Relaxed structures: Hf2GaN

In Hf2GaN, a fraction x of the Hf atoms was replaced by Zr. Every composition used one cell of 12 atoms with 6 of these sites, and the atoms and the lattice relaxed.

Hf2GaN (Cm), relaxed in r2SCAN (our DFT code):
{"group": "Cm", "cell": {"a": 5.529, "b": 3.192, "c": 7.235, "beta": 104.77}, "sites": [["Ga", "2a", 0.4387, 0, 0.3169], ["Hf", "2a", 0.0008, 0, 0.0009], ["Hf", "2a", 0.212, 0, 0.6368], ["N", "2a", 0.108, 0.5, 0.8236]]}

Hf2GaN (Cm), relaxed in PBEsol (our DFT code):
{"group": "Cm", "cell": {"a": 5.492, "b": 3.17, "c": 7.205, "beta": 104.72}, "sites": [["Ga", "2a", 0.4389, 0, 0.3174], ["Hf", "2a", 0.0005, 0, 0.0004], ["Hf", "2a", 0.2125, 0, 0.638], ["N", "2a", 0.1075, 0.5, 0.8224]]}

Hf2GaN (Cm), relaxed in GAM (VASP):
{"group": "Cm", "cell": {"a": 5.499, "b": 3.174, "c": 7.396, "beta": 104.34}, "sites": [["Ga", "2a", 0.4391, 0, 0.3179], ["Hf", "2a", 0.0002, 0, 0.9998], ["Hf", "2a", 0.2127, 0, 0.6387], ["N", "2a", 0.1073, 0.5, 0.8218]]}

Hf2GaN (Cm), relaxed in r2SCAN+SOC (our DFT code):
{"group": "Cm", "cell": {"a": 5.524, "b": 3.189, "c": 7.232, "beta": 104.75}, "sites": [["Ga", "2a", 0.4387, 0, 0.3169], ["Hf", "2a", 0.0007, 0, 0.0008], ["Hf", "2a", 0.212, 0, 0.6368], ["N", "2a", 0.108, 0.5, 0.8236]]}

Hf2GaN (Cm), relaxed in HSE06 (our DFT code):
{"group": "Cm", "cell": {"a": 5.532, "b": 3.193, "c": 7.261, "beta": 104.71}, "sites": [["Ga", "2a", 0.4386, 0, 0.3169], ["Hf", "2a", 0.0003, 0, 0.9994], ["Hf", "2a", 0.2124, 0, 0.6382], ["N", "2a", 0.108, 0.5, 0.8237]]}

Hf5ZrGa3N3 (Cm), relaxed in PBEsol (our DFT code):
{"group": "Cm", "cell": {"a": 5.506, "b": 9.536, "c": 7.217, "beta": 104.73}, "sites": [["Ga", "2a", 0.0557, 0.5, 0.6817], ["Ga", "4b", 0.0633, 0.1705, 0.6817], ["Hf", "2a", 0.2895, 0.5, 0.3631], ["Hf", "4b", 0, 0.3334, 0.0009], ["Hf", "4b", 0.2862, 0.1659, 0.3604], ["N", "2a", 0.3967, 0, 0.1793], ["N", "4b", 0.3912, 0.332, 0.1792], ["Zr", "2a", 0.4986, 0.5, 0.9969]]}

Hf5ZrGa3N3 (Cm), relaxed in GAM (VASP):
{"group": "Cm", "cell": {"a": 5.515, "b": 9.549, "c": 7.411, "beta": 104.36}, "sites": [["Ga", "2a", 0.0559, 0.5, 0.6811], ["Ga", "4b", 0.0628, 0.1696, 0.6811], ["Hf", "2a", 0.2891, 0.5, 0.3624], ["Hf", "4b", 0.0003, 0.3334, 0.0015], ["Hf", "4b", 0.286, 0.166, 0.3597], ["N", "2a", 0.3981, 0, 0.1804], ["N", "4b", 0.3911, 0.3316, 0.1803], ["Zr", "2a", 0.4985, 0.5, 0.9963]]}

Hf5ZrGa3N3 (Cm), relaxed in HSE06 (our DFT code):
{"group": "Cm", "cell": {"a": 5.543, "b": 9.6, "c": 7.272, "beta": 104.72}, "sites": [["Ga", "2a", 0.4422, 0, 0.3178], ["Ga", "4b", 0.4373, 0.3304, 0.3177], ["Hf", "2a", 0.2107, 0, 0.6376], ["Hf", "4b", 0.2137, 0.3341, 0.6396], ["Hf", "4b", 0.4999, 0.1666, 0.9984], ["N", "2a", 0.1039, 0.5, 0.822], ["N", "4b", 0.1092, 0.1681, 0.8221], ["Zr", "2a", 0.0011, 0, 0.0015]]}

Hf2Zr4Ga3N3 (P1), relaxed in PBEsol (our DFT code):
12
Lattice="-4.8077 2.7741 0 4.8085 2.7755 0.0002 -1.603 -0.9254 -7.0035" pbc="T T T"
Zr -0.005 1.846 -6.992
Hf -3.205 1.856 -6.987
N -1.636 0.92 -5.758
N -3.204 3.697 -5.758
N 0.033 3.707 -5.758
Zr -0.008 0.002 -4.459
Zr -1.597 2.779 -4.481
Hf 1.604 2.767 -4.492
Ga -1.647 0.948 -2.219
Ga -3.169 3.714 -2.225
Ga 0.008 3.661 -2.225
Zr -4.801 2.772 -0.015

Hf2Zr4Ga3N3 (P1), relaxed in GAM (VASP):
12
Lattice="-4.8203 2.7815 -0.0001 4.8209 2.7825 0.0005 -1.6074 -0.9279 -7.2108" pbc="T T T"
Hf -3.214 1.862 -7.187
Zr -0.005 1.851 -7.203
N -1.65 0.921 -5.924
N -3.213 3.707 -5.924
N 0.043 3.716 -5.923
Zr -0.008 0.002 -4.587
Zr -1.602 2.785 -4.611
Hf 1.607 2.774 -4.631
Ga -1.641 0.944 -2.289
Ga -3.185 3.724 -2.294
Ga 0.005 3.676 -2.294
Zr -4.813 2.779 -0.019

Hf2Zr4Ga3N3 (P1), relaxed in r2SCAN+SOC (our DFT code):
12
Lattice="-4.8459 2.7966 -0.0005 4.8461 2.7969 0.0007 -1.6163 -0.9326 -7.0367" pbc="T T T"
Hf -3.231 1.873 -7.019
Zr -0.006 1.859 -7.026
N -1.656 0.925 -5.794
N -3.228 3.726 -5.794
N 0.037 3.738 -5.793
Zr -0.011 0.002 -4.461
Zr -1.609 2.802 -4.493
Hf 1.617 2.787 -4.51
Ga -1.682 0.965 -2.226
Ga 0.014 3.671 -2.232
Ga -3.181 3.754 -2.233
Zr -4.838 2.795 -0.029

Hf2Zr4Ga3N3 (P1), relaxed in HSE06 (our DFT code):
12
Lattice="-4.8336 2.7894 0.0001 4.8341 2.7903 0.0002 -1.6115 -0.9305 -7.0512" pbc="T T T"
Hf -3.221 1.867 -7.03
Zr -0.004 1.856 -7.034
N -1.643 0.926 -5.806
N -3.221 3.717 -5.806
N 0.031 3.725 -5.806
Zr -0.008 0.002 -4.494
Zr -1.606 2.793 -4.511
Hf 1.612 2.782 -4.521
Ga -1.648 0.945 -2.232
Ga -3.199 3.731 -2.237
Ga 0.01 3.692 -2.236
Zr -4.827 2.788 -0.003

HfZr5Ga3N3 (Cm), relaxed in PBEsol (our DFT code):
{"group": "Cm", "cell": {"a": 5.566, "b": 9.637, "c": 7.255, "beta": 104.81}, "sites": [["Ga", "2a", 0.2651, 0.5, 0.3178], ["Ga", "4b", 0.2765, 0.163, 0.3186], ["Hf", "2a", 0.0479, 0.5, 0.643], ["N", "2a", 0.4364, 0.5, 0.8204], ["N", "4b", 0.4421, 0.1656, 0.8204], ["Zr", "2a", 0.3312, 0, 0.9972], ["Zr", "4b", 0.0459, 0.1668, 0.6385], ["Zr", "4b", 0.3344, 0.3327, 0.0006]]}

HfZr5Ga3N3 (Cm), relaxed in GAM (VASP):
{"group": "Cm", "cell": {"a": 5.582, "b": 9.665, "c": 7.46, "beta": 104.44}, "sites": [["Ga", "2a", 0.2671, 0.5, 0.3184], ["Ga", "4b", 0.2757, 0.1639, 0.3191], ["Hf", "2a", 0.0481, 0.5, 0.644], ["N", "2a", 0.4349, 0.5, 0.8193], ["N", "4b", 0.4423, 0.165, 0.8193], ["Zr", "2a", 0.3315, 0, 0.9977], ["Zr", "4b", 0.0458, 0.1667, 0.6383], ["Zr", "4b", 0.3345, 0.3327, 0.0009]]}

HfZr5Ga3N3 (Cm), relaxed in HSE06 (our DFT code):
{"group": "Cm", "cell": {"a": 5.593, "b": 9.686, "c": 7.302, "beta": 104.79}, "sites": [["Ga", "2a", 0.2666, 0.5, 0.3173], ["Ga", "4b", 0.2753, 0.1638, 0.318], ["Hf", "2a", 0.0477, 0.5, 0.6428], ["N", "2a", 0.4371, 0.5, 0.8217], ["N", "4b", 0.4424, 0.1655, 0.8217], ["Zr", "2a", 0.3313, 0, 0.9966], ["Zr", "4b", 0.046, 0.1668, 0.639], ["Zr", "4b", 0.3341, 0.3328, 0.9993]]}

Zr2GaN (Cm), relaxed in r2SCAN (our DFT code):
{"group": "Cm", "cell": {"a": 5.63, "b": 3.25, "c": 7.306, "beta": 104.88}, "sites": [["Ga", "2a", 0.4388, 0, 0.3169], ["N", "2a", 0.1078, 0.5, 0.8233], ["Zr", "2a", 0.0001, 0, 0.9995], ["Zr", "2a", 0.2127, 0, 0.6386]]}

Zr2GaN (Cm), relaxed in PBEsol (our DFT code):
{"group": "Cm", "cell": {"a": 5.582, "b": 3.221, "c": 7.264, "beta": 104.83}, "sites": [["Ga", "2a", 0.439, 0, 0.3174], ["N", "2a", 0.1074, 0.5, 0.822], ["Zr", "2a", 0.2133, 0, 0.64], ["Zr", "2a", 0.4998, 0.5, 0.9988]]}

Zr2GaN (Cm), relaxed in GAM (VASP):
{"group": "Cm", "cell": {"a": 5.599, "b": 3.232, "c": 7.47, "beta": 104.46}, "sites": [["Ga", "2a", 0.4392, 0, 0.3179], ["N", "2a", 0.1072, 0.5, 0.8215], ["Zr", "2a", 0.2131, 0, 0.6397], ["Zr", "2a", 0.4999, 0.5, 0.9991]]}

Zr2GaN (Cm), relaxed in r2SCAN+SOC (our DFT code):
{"group": "Cm", "cell": {"a": 5.63, "b": 3.25, "c": 7.306, "beta": 104.88}, "sites": [["Ga", "2a", 0.4388, 0, 0.3169], ["N", "2a", 0.1078, 0.5, 0.8232], ["Zr", "2a", 0.0001, 0, 0.9995], ["Zr", "2a", 0.2127, 0, 0.6386]]}

Zr2GaN (Cm), relaxed in HSE06 (our DFT code):
{"group": "Cm", "cell": {"a": 5.606, "b": 3.236, "c": 7.31, "beta": 104.81}, "sites": [["Ga", "2a", 0.4388, 0, 0.317], ["N", "2a", 0.1078, 0.5, 0.8232], ["Zr", "2a", 0.2133, 0, 0.6402], ["Zr", "2a", 0.4995, 0.5, 0.9977]]}
